Relaxed structures: Au6Cu3Ga2

Films of Au6Cu3Ga2 with (100) faces were cut to different thicknesses. Each has the bulk's composition, and bare surfaces. Indices refer to the conventional cell of the ordered crystal (P-1). The in-plane lattice was held at the bulk's, and all atoms relaxed.

The (100) surface of Au6Cu3Ga2 (P-1), 4.6 Å film, relaxed in PBEsol:
11
Lattice="6.1014 0.0075 0 -1.9036 6.136 0 0 0 16.6282" pbc="T T F"
Au 1.179 3.842 6.871
Au -0.583 5.943 6.871
Cu 2.83 1.87 7.342
Au 2.723 6.112 7.297
Ga 4.626 3.575 7.38
Cu 0.558 1.802 8.314
Ga 2.592 0.036 9.249
Cu 4.388 1.741 9.286
Au 2.591 3.636 9.331
Au -0.205 3.796 9.757
Au 4.135 5.906 9.758

The (100) surface of Au6Cu3Ga2 (P-1), 4.6 Å film, relaxed in r2SCAN:
11
Lattice="6.1591 -0.0179 0 -1.9473 6.2174 0 0 0 16.6282" pbc="T T F"
Au 1.186 3.875 6.854
Au -0.638 5.985 6.885
Cu 2.84 1.882 7.331
Au 2.683 6.2 7.3
Ga 4.729 3.519 7.352
Cu 0.556 1.821 8.314
Ga 2.542 0.105 9.276
Cu 4.431 1.743 9.297
Au 2.641 3.642 9.328
Au -0.198 3.875 9.743
Au 4.137 5.967 9.774

The (100) surface of Au6Cu3Ga2 (P-1), 9.1 Å film, relaxed in PBEsol:
22
Lattice="6.1014 0.0075 0 -1.9036 6.136 0 0 0 21.188" pbc="T T F"
Au -0.948 5.88 6.878
Au 0.966 3.937 6.953
Ga 4.545 3.376 7.349
Cu 2.532 1.881 7.353
Au 4.448 0.184 7.455
Cu 0.25 1.845 8.287
Ga 0.506 6.044 8.975
Au 2.623 3.794 9.116
Cu 4.18 1.754 9.636
Au 4.17 5.959 9.943
Au -0.14 3.663 10.187
Au 1.815 1.743 11.001
Au 1.702 5.591 11.245
Cu 3.595 3.66 11.552
Au 5.153 1.619 12.072
Ga -0.735 5.498 12.213
Cu 1.424 3.561 12.901
Au 3.327 5.229 13.733
Ga 3.231 2.037 13.839
Cu -0.857 3.524 13.835
Au 0.708 1.468 14.235
Au 0.718 5.662 14.31

The (100) surface of Au6Cu3Ga2 (P-1), 13.7 Å film, relaxed in PBEsol:
33
Lattice="6.1014 0.0075 0 -1.9036 6.136 0 0 0 25.7478" pbc="T T F"
Au -1.06 5.805 6.92
Ga 4.66 3.12 7.046
Au 0.952 4.008 7.201
Au 4.391 0.31 7.44
Cu 2.458 1.949 7.362
Cu 0.261 1.77 8.413
Au 3.075 4.009 8.884
Ga 2.316 0.029 8.974
Cu 4.184 1.746 9.731
Au -0.282 3.823 10.041
Au 4.172 6.073 10.31
Au 1.753 2.091 10.688
Au 1.487 5.762 11.312
Cu 3.492 3.821 11.565
Au 5.319 1.87 12.119
Ga -0.716 5.349 12.635
Cu 1.116 3.604 12.874
Ga 2.948 1.859 13.112
Au 3.014 5.345 13.628
Cu 4.842 3.395 14.182
Au 0.746 1.446 14.436
Au 0.479 5.117 15.06
Au 4.162 1.142 15.437
Au 2.515 3.385 15.706
Cu 4.149 5.469 16.017
Ga 1.82 1.043 16.774
Au -0.842 3.199 16.864
Cu 1.972 5.437 17.335
Au 5.847 0.77 18.308
Cu -0.225 5.258 18.386
Au 1.28 3.199 18.547
Ga 3.673 4.095 18.702
Au 3.292 1.403 18.828

The (100) surface of Au6Cu3Ga2 (P-1), 13.7 Å film, relaxed in r2SCAN:
33
Lattice="6.1591 -0.0179 0 -1.9473 6.2174 0 0 0 25.7478" pbc="T T F"
Au -1.091 5.887 6.914
Ga 4.719 3.104 6.952
Au 0.936 4.046 7.183
Cu 2.468 1.978 7.329
Au 4.418 0.328 7.42
Cu 0.251 1.794 8.402
Au 3.164 4.075 8.77
Ga 2.314 0.075 8.98
Cu 4.196 1.776 9.724
Au -0.334 3.922 10.005
Au 4.152 6.167 10.339
Au 1.736 2.187 10.636
Au 1.434 5.879 11.354
Cu 3.481 3.889 11.505
Au 5.344 1.938 12.113
Ga -0.742 5.364 12.673
Cu 1.112 3.642 12.874
Ga 2.965 1.921 13.075
Au 3.038 5.329 13.635
Cu 4.902 3.378 14.243
Au 0.789 1.406 14.394
Au 0.487 5.098 15.112
Au 4.231 1.1 15.409
Au 2.557 3.362 15.743
Cu 4.186 5.49 16.024
Ga 1.857 0.992 16.768
Au -0.941 3.21 16.978
Cu 1.972 5.491 17.346
Au 5.912 0.722 18.328
Cu -0.244 5.307 18.418
Au 1.287 3.239 18.564
Au 3.315 1.398 18.834
Ga 3.663 4.163 18.796
